Relaxed structures: NaScF4

In NaScF4, every Sc atom was replaced by Y or In. Each began in the structure of NaScF4, and the atoms and the lattice relaxed within its symmetry.

NaYF4 (R-3m), held on the lattice of NaScF4, relaxed in PBEsol (Quantum ESPRESSO):
{"group": "R-3m", "cell": {"a": 3.715, "c": 18.28}, "sites": [["F", "6c", 0, 0, 0.1333], ["F", "6c", 0, 0, 0.3839], ["Na", "3a", 0, 0, 0], ["Y", "3b", 0, 0, 0.5]]}
